Relaxed structures: NaVO3

Biaxial strain was applied to NaVO3 in the (100) plane. Positive strain is tensile. Indices refer to the conventional cell of the ordered crystal (C2/c). The atoms and the rest of the lattice relaxed, so that the only stress is the imposed one.

NaVO3 (C2/c), -0.5% biaxial strain in the (100) plane, relaxed in PBEsol (VASP):
{"group": "C2/c", "cell": {"a": 10.685, "b": 9.495, "c": 5.869, "beta": 109.59}, "sites": [["Na", "4e", 0, 0.0886, 0.75], ["Na", "4e", 0, 0.2832, 0.25], ["O", "8f", 0.1274, 0.1004, 0.1677], ["O", "8f", 0.1429, 0.2525, 0.6752], ["O", "8f", 0.149, 0.499, 0.946], ["V", "8f", 0.2083, 0.4107, 0.7307]]}

NaVO3 (C2/c), +0.5% biaxial strain in the (100) plane, relaxed in PBEsol (VASP):
{"group": "C2/c", "cell": {"a": 10.616, "b": 9.59, "c": 5.928, "beta": 110.07}, "sites": [["Na", "4e", 0, 0.0899, 0.75], ["Na", "4e", 0, 0.2795, 0.25], ["O", "8f", 0.1278, 0.0982, 0.1679], ["O", "8f", 0.141, 0.2556, 0.6743], ["O", "8f", 0.148, 0.4997, 0.9439], ["V", "8f", 0.2063, 0.4125, 0.7288]]}

NaVO3 (C2/c), +1% biaxial strain in the (100) plane, relaxed in PBEsol (VASP):
{"group": "C2/c", "cell": {"a": 10.586, "b": 9.638, "c": 5.957, "beta": 110.32}, "sites": [["Na", "4e", 0, 0.0907, 0.75], ["Na", "4e", 0, 0.2776, 0.25], ["O", "8f", 0.128, 0.0971, 0.1681], ["O", "8f", 0.1401, 0.2571, 0.674], ["O", "8f", 0.1477, 0.4998, 0.4426], ["V", "8f", 0.2054, 0.4135, 0.7277]]}

NaVO3 (C2/c), +1% biaxial strain in the (100) plane, other dimensions held, relaxed in PBEsol (VASP):
{"group": "C2/c", "cell": {"a": 10.664, "b": 9.638, "c": 5.957, "beta": 110.01}, "sites": [["Na", "4e", 0, 0.091, 0.75], ["Na", "4e", 0, 0.2785, 0.25], ["O", "8f", 0.1284, 0.098, 0.1692], ["O", "8f", 0.1406, 0.2574, 0.6747], ["O", "8f", 0.1494, 0.4992, 0.4424], ["V", "8f", 0.2065, 0.4133, 0.7275]]}
